Relaxed structures: K2NiO2

In strained K2NiO2, one K atom in 10 was replaced by Ca, Sr or Ba. All runs used one cell of 25 atoms, in which the atoms and the lattice normal to the strained plane relaxed.

Ca substituting for K in K2NiO2 (I4/mmm), under -1% of biaxial strain in the (001) plane, 1 in 10, spin-polarized, relaxed in PBEsol (VASP):
{"group": "I4", "cell": {"a": 8.674, "c": 12.447}, "sites": [["Ca", "2a", 0, 0, 0.0623], ["K", "2a", 0, 0, 0.7392], ["K", "8c", 0.0985, 0.3036, 0.251], ["K", "8c", 0.0987, 0.3013, 0.5513], ["Ni", "2a", 0, 0, 0.3859], ["Ni", "8c", 0.0944, 0.2796, 0.9024], ["O", "2a", 0, 0, 0.2482], ["O", "2a", 0, 0, 0.5219], ["O", "8c", 0.0871, 0.259, 0.0387], ["O", "8c", 0.0995, 0.2981, 0.7672]]}

Sr substituting for K in K2NiO2 (I4/mmm), under -1% of biaxial strain in the (001) plane, 1 in 10, spin-polarized, relaxed in PBEsol (VASP):
{"group": "I4", "cell": {"a": 8.674, "c": 12.565}, "sites": [["K", "2a", 0, 0, 0.7403], ["K", "8c", 0.0943, 0.3007, 0.552], ["K", "8c", 0.1, 0.3047, 0.2512], ["Ni", "2a", 0, 0, 0.3893], ["Ni", "8c", 0.0977, 0.2872, 0.9015], ["O", "2a", 0, 0, 0.2532], ["O", "2a", 0, 0, 0.524], ["O", "8c", 0.093, 0.2749, 0.037], ["O", "8c", 0.1006, 0.2983, 0.7671], ["Sr", "2a", 0, 0, 0.058]]}

Ba substituting for K in K2NiO2 (I4/mmm), under -1% of biaxial strain in the (001) plane, 1 in 10, spin-polarized, relaxed in PBEsol (VASP) (doubtful):
{"group": "I4", "cell": {"a": 8.674, "c": 12.684}, "sites": [["Ba", "2a", 0, 0, 0.0561], ["K", "2a", 0, 0, 0.7422], ["K", "8c", 0.0934, 0.2992, 0.5528], ["K", "8c", 0.1014, 0.3056, 0.2511], ["Ni", "2a", 0, 0, 0.3938], ["Ni", "8c", 0.1003, 0.2952, 0.9001], ["O", "2a", 0, 0, 0.2591], ["O", "2a", 0, 0, 0.5272], ["O", "8c", 0.0973, 0.2883, 0.0345], ["O", "8c", 0.1017, 0.2991, 0.7668]]}
